Relaxed structures: NbW2MoSi8

The amount of Ga in NbW2MoSi8 was varied, by putting it in place of one Si atom (next to 3 Nb, 5 Si and 2 W) in cells of 48 and 12 atoms. In each cell the atoms and the lattice relaxed.

NbW2MoSi8 (Cmmm), relaxed in r2SCAN+rVV10 (VASP):
{"group": "Cmmm", "cell": {"a": 4.554, "b": 7.89, "c": 9.105}, "sites": [["Mo", "2d", 0, 0, 0.5], ["Nb", "2a", 0, 0, 0], ["Si", "4i", 0, 0.3339, 0], ["Si", "4j", 0, 0.3345, 0.5], ["Si", "8n", 0, 0.166, 0.2517], ["W", "4l", 0, 0.5, 0.2531]]}

Ga substituting for Si (next to 3 Nb, 5 Si and 2 W) in NbW2MoSi8 (Cmmm), 3.12% Ga, relaxed in r2SCAN (VASP):
{"group": "Fmm2", "cell": {"a": 9.132, "b": 18.259, "c": 15.828}, "sites": [["Ga", "4a", 0, 0, 0.8349], ["Mo", "8b", 0.25, 0.25, 0.25], ["Mo", "8c", 0, 0.2499, 0.4999], ["Nb", "4a", 0, 0, 0.0018], ["Nb", "4a", 0, 0, 0.5003], ["Nb", "8d", 0.2471, 0, 0.249], ["Si", "4a", 0, 0, 0.1667], ["Si", "4a", 0, 0, 0.3332], ["Si", "4a", 0, 0, 0.6683], ["Si", "8b", 0.25, 0.25, 0.0826], ["Si", "8b", 0.25, 0.25, 0.4171], ["Si", "8c", 0, 0.1258, 0.5829], ["Si", "8c", 0, 0.1258, 0.4171], ["Si", "8c", 0, 0.1259, 0.0829], ["Si", "8c", 0, 0.1262, 0.9175], ["Si", "8c", 0, 0.2498, 0.1671], ["Si", "8c", 0, 0.2498, 0.3327], ["Si", "8d", 0.2491, 0, 0.5831], ["Si", "8d", 0.2491, 0, 0.4174], ["Si", "16e", 0.2484, 0.1252, 0.8326], ["Si", "16e", 0.2499, 0.1259, 0.667], ["W", "8c", 0, 0.1263, 0.25], ["W", "8c", 0, 0.1283, 0.7487], ["W", "16e", 0.2498, 0.1265, 0.5]]}

Ga substituting for Si (next to 3 Nb, 5 Si and 2 W) in NbW2MoSi8 (Cmmm), 3.12% Ga, relaxed in PBEsol (VASP):
{"group": "Fmm2", "cell": {"a": 9.098, "b": 18.191, "c": 15.845}, "sites": [["Ga", "4a", 0, 0, 0.6652], ["Mo", "8b", 0.25, 0.25, 0.25], ["Mo", "8c", 0, 0.2499, 0.0001], ["Nb", "4a", 0, 0, 0.4983], ["Nb", "4a", 0, 0, 0.9997], ["Nb", "8d", 0.2472, 0, 0.2509], ["Si", "4a", 0, 0, 0.1667], ["Si", "4a", 0, 0, 0.3334], ["Si", "4a", 0, 0, 0.8318], ["Si", "8b", 0.25, 0.25, 0.083], ["Si", "8b", 0.25, 0.25, 0.4172], ["Si", "8c", 0, 0.1257, 0.917], ["Si", "8c", 0, 0.1257, 0.083], ["Si", "8c", 0, 0.1258, 0.4171], ["Si", "8c", 0, 0.126, 0.5826], ["Si", "8c", 0, 0.2497, 0.3331], ["Si", "8c", 0, 0.2498, 0.1671], ["Si", "8d", 0.2492, 0, 0.9168], ["Si", "8d", 0.2492, 0, 0.0827], ["Si", "16e", 0.2486, 0.1251, 0.6673], ["Si", "16e", 0.2499, 0.1258, 0.833], ["W", "8c", 0, 0.1263, 0.25], ["W", "8c", 0, 0.1283, 0.7513], ["W", "16e", 0.2498, 0.1264, 0]]}

Ga substituting for Si (next to 3 Nb, 5 Si and 2 W) in NbW2MoSi8 (Cmmm), 12.5% Ga, relaxed in r2SCAN (VASP):
12
Lattice="0 0 -4.5747 3.9893 0 -2.2873 0 -9.1552 0" pbc="T T T"
Si 1.317 -6.869 -4.575
W 3.967 -6.803 -4.575
Si 2.659 -4.578 -4.575
W 3.967 -2.352 -4.575
Si 1.317 -2.286 -4.575
Nb 0.003 0 -4.575
Si 2.697 0 -4.575
Si 2.666 -6.838 -2.287
Si 1.316 -4.578 -2.287
Mo 3.987 -4.578 -2.287
Si 2.666 -2.317 -2.287
Ga 1.363 0 -2.287

Ga substituting for Si (next to 3 Nb, 5 Si and 2 W) in NbW2MoSi8 (Cmmm), 12.5% Ga, relaxed in PBEsol (VASP):
12
Lattice="0 0 -4.5563 3.9923 0 -2.2782 0 -9.1194 0" pbc="T T T"
Si 1.319 -6.843 -4.556
W 3.971 -6.778 -4.556
Si 2.658 -4.56 -4.556
Si 1.319 -2.277 -4.556
W 3.971 -2.341 -4.556
Nb 0.003 0 -4.556
Si 2.697 0 -4.556
Si 2.667 -6.815 -2.278
Si 1.32 -4.56 -2.278
Mo 3.991 -4.56 -2.278
Si 2.667 -2.304 -2.278
Ga 1.363 0 -2.278

Ga substituting for Si (next to 3 Nb, 5 Si and 2 W) in NbW2MoSi8 (Cmmm), 12.5% Ga, relaxed in r2SCAN+rVV10 (VASP):
12
Lattice="0 0 -4.5667 3.9847 0 -2.2833 0 -9.1393 0" pbc="T T T"
Si 1.317 -6.854 -4.567
W 3.963 -6.791 -4.567
Si 2.656 -4.57 -4.567
Si 1.317 -2.285 -4.567
W 3.963 -2.348 -4.567
Nb 0.004 0 -4.567
Si 2.694 0 -4.567
Si 2.661 -6.825 -2.283
Si 1.314 -4.57 -2.283
Mo 3.983 -4.57 -2.283
Si 2.661 -2.315 -2.283
Ga 1.361 0 -2.283
